Relaxed structures: InGaAl2O6

One point defect at a time was put into InGaAl2O6: Al vacancy (site 1 of 2); In-on-Ga antisite; Ga-on-In antisite. The perfect cell has 40 atoms. Its lattice was held, and the atoms relaxed.

A neutral Al vacancy (site 1 of 2) in InGaAl2O6 (R3), 40-atom cell, spin-polarized, relaxed in PBEsol (Quantum ESPRESSO):
{"group": "R3", "cell": {"a": 10.038, "c": 13.335}, "sites": [["Al", "3a", 0, 0, 0.8532], ["Al", "9b", 0.1653, 0.8302, 0.6808], ["Al", "9b", 0.1678, 0.8298, 0.1878], ["Ga", "3a", 0, 0, 0.6431], ["Ga", "9b", 0.0001, 0.4977, 0.6414], ["In", "3a", 0, 0, 0.16], ["In", "9b", 0.165, 0.3337, 0.4625], ["O", "9b", 0.0063, 0.3078, 0.0819], ["O", "9b", 0.0064, 0.6833, 0.5918], ["O", "9b", 0.0083, 0.8118, 0.0888], ["O", "9b", 0.0087, 0.1822, 0.5867], ["O", "9b", 0.011, 0.1788, 0.2503], ["O", "9b", 0.0257, 0.8681, 0.7518], ["O", "9b", 0.1728, 0.0199, 0.9218], ["O", "9b", 0.1755, 0.7073, 0.0863]]}

A neutral Ga-on-In antisite in InGaAl2O6 (R3), 40-atom cell, relaxed in PBEsol (Quantum ESPRESSO):
{"group": "R3", "cell": {"a": 10.038, "c": 13.335}, "sites": [["Al", "3a", 0, 0, 0.348], ["Al", "3a", 0, 0, 0.8523], ["Al", "9b", 0.0045, 0.5026, 0.8521], ["Al", "9b", 0.1686, 0.3378, 0.683], ["Ga", "3a", 0, 0, 0.1392], ["Ga", "3a", 0, 0, 0.6415], ["Ga", "9b", 0.0007, 0.499, 0.6419], ["In", "9b", 0.1663, 0.3337, 0.4652], ["O", "9b", 0.004, 0.1846, 0.589], ["O", "9b", 0.0064, 0.6829, 0.5907], ["O", "9b", 0.0077, 0.8225, 0.0884], ["O", "9b", 0.0099, 0.1564, 0.2538], ["O", "9b", 0.0112, 0.3101, 0.0842], ["O", "9b", 0.0266, 0.8674, 0.7519], ["O", "9b", 0.173, 0.0177, 0.9212], ["O", "9b", 0.1793, 0.1443, 0.4182]]}
